Relaxed structures: MgC2

In MgC2, a fraction x of the Mg atoms was replaced by Be. Every composition used one cell of 12 atoms with 4 of these sites, and the atoms and the lattice relaxed.

MgC2 (P42/mnm), relaxed in r2SCAN+rVV10 (our DFT code):
{"group": "P4_2/mnm", "cell": {"a": 3.93, "c": 4.911}, "sites": [["C", "4f", 0.1121, 0.8879, 0.5], ["Mg", "2a", 0, 0, 0]]}

MgC2 (P42/mnm), relaxed in rVV10 (VASP):
{"group": "P4_2/mnm", "cell": {"a": 3.938, "c": 4.995}, "sites": [["C", "4f", 0.1125, 0.8875, 0.5], ["Mg", "2a", 0, 0, 0]]}

Mg3BeC8 (Immm), unstable to distortion according to a learned potential, relaxed in rVV10 (VASP):
{"group": "Immm", "cell": {"a": 5.2, "b": 5.603, "c": 10.008}, "sites": [["Be", "2a", 0, 0, 0], ["C", "4e", 0.1224, 0.5, 0.5], ["C", "4f", 0.1186, 0.5, 0], ["C", "8l", 0, 0.112, 0.2443], ["Mg", "2c", 0, 0, 0.5], ["Mg", "4j", 0, 0.5, 0.2452]]}

MgBeC4 (Cmmm), relaxed in r2SCAN+rVV10 (our DFT code):
{"group": "Cmmm", "cell": {"a": 4.724, "b": 5.649, "c": 5.038}, "sites": [["Be", "2a", 0, 0, 0], ["C", "4g", 0.1316, 0.5, 0], ["C", "4j", 0, 0.1106, 0.5], ["Mg", "2c", 0, 0.5, 0.5]]}

MgBeC4 (Cmmm), relaxed in rVV10 (VASP):
{"group": "Cmmm", "cell": {"a": 4.717, "b": 5.665, "c": 5.187}, "sites": [["Be", "2a", 0, 0, 0], ["C", "4g", 0.1327, 0.5, 0], ["C", "4j", 0, 0.111, 0.5], ["Mg", "2c", 0, 0.5, 0.5]]}

MgBeC4 (Cmmm), relaxed in LDA (GPAW):
{"group": "Cmmm", "cell": {"a": 4.711, "b": 5.559, "c": 4.892}, "sites": [["Be", "2a", 0, 0, 0], ["C", "4g", 0.1322, 0.5, 0], ["C", "4j", 0, 0.1124, 0.5], ["Mg", "2c", 0, 0.5, 0.5]]}

MgBe3C8 (Immm), unstable to distortion according to a learned potential, relaxed in rVV10 (VASP):
{"group": "Immm", "cell": {"a": 4.701, "b": 5.285, "c": 10.305}, "sites": [["Be", "2d", 0, 0.5, 0], ["Be", "4i", 0, 0, 0.2816], ["C", "4g", 0, 0.1204, 0], ["C", "4h", 0, 0.1174, 0.5], ["C", "8m", 0.1333, 0.5, 0.2407], ["Mg", "2b", 0, 0.5, 0.5]]}

BeC2 (P42/mnm), relaxed in r2SCAN+rVV10 (our DFT code):
{"group": "P4_2/mnm", "cell": {"a": 3.354, "c": 5.129}, "sites": [["Be", "2a", 0, 0, 0], ["C", "4f", 0.1314, 0.8686, 0.5]]}

BeC2 (P42/mnm), relaxed in rVV10 (VASP):
{"group": "P4_2/mnm", "cell": {"a": 3.352, "c": 5.386}, "sites": [["Be", "2a", 0, 0, 0], ["C", "4f", 0.1323, 0.8677, 0.5]]}
